Relaxed structures: Mn2FeCoNi2

Shear strain was applied to Mn2FeCoNi2 between [11-20] and [1-100]. The strain is the decrease of the right angle between them, in hundredths of a radian. Only the atoms relaxed in the strained cells.

Mn2FeCoNi2 (P3m1), +1.5% shear strain between [11-20] and [1-100], spin-polarized, relaxed in r2SCAN (VASP):
6
Lattice="2.0414 3.5055 0 4.0304 0.0302 0 0 0 -5.0997" pbc="T T T"
Ni 2.025 1.179 -4.195
Mn 4.047 2.357 -3.405
Ni 4.026 0.03 -2.574
Co 2.021 1.178 -1.65
Fe 4.056 2.358 -0.918
Mn 4.03 0.03 -0.006

Mn2FeCoNi2 (P3m1), +1.5% shear strain between [11-20] and [1-100], spin-polarized, relaxed in PBEsol (VASP):
6
Lattice="2.0151 3.4605 0 3.9786 0.0298 0 0 0 -4.9333" pbc="T T T"
Ni 2.002 1.164 -4.059
Mn 3.997 2.327 -3.277
Ni 3.974 0.03 -2.514
Co 1.996 1.163 -1.577
Fe 3.998 2.327 -0.868
Mn 3.978 0.03 -0.04

Mn2FeCoNi2 (P3m1), +3% shear strain between [11-20] and [1-100], spin-polarized, relaxed in r2SCAN (VASP):
6
Lattice="2.0675 3.5206 0 4.0304 0.0605 0 0 0 -5.0997" pbc="T T T"
Ni 2.034 1.194 -4.195
Mn 4.064 2.388 -3.405
Ni 6.088 3.58 -2.574
Co 2.027 1.192 -1.651
Fe 4.082 2.389 -0.918
Mn 4.029 0.061 -0.007

Mn2FeCoNi2 (P3m1), +3% shear strain between [11-20] and [1-100], spin-polarized, relaxed in PBEsol (VASP):
6
Lattice="2.041 3.4754 0 3.9786 0.0597 0 0 0 -4.9333" pbc="T T T"
Ni 2.015 1.179 -4.059
Mn 4.015 2.357 -3.277
Ni 6.011 3.534 -2.514
Co 2.002 1.177 -1.577
Fe 4.018 2.357 -0.867
Mn 3.977 0.06 -0.04

Mn2FeCoNi2 (P3m1), +4.5% shear strain between [11-20] and [1-100], spin-polarized, relaxed in r2SCAN (VASP):
6
Lattice="2.0937 3.5357 0 4.0304 0.0907 0 0 0 -5.0997" pbc="T T T"
Ni 2.044 1.21 -4.196
Mn 4.081 2.418 -3.403
Ni 6.11 3.625 -2.573
Co 2.033 1.205 -1.652
Fe 4.107 2.421 -0.917
Mn 4.027 0.091 -0.008

Mn2FeCoNi2 (P3m1), +4.5% shear strain between [11-20] and [1-100], spin-polarized, relaxed in PBEsol (VASP):
6
Lattice="2.0668 3.4903 0 3.9786 0.0895 0 0 0 -4.9333" pbc="T T T"
Ni 2.028 1.196 -4.059
Mn 4.033 2.387 -3.277
Ni 6.033 3.578 -2.514
Co 2.009 1.191 -1.577
Fe 4.037 2.387 -0.867
Mn 3.976 0.09 -0.04
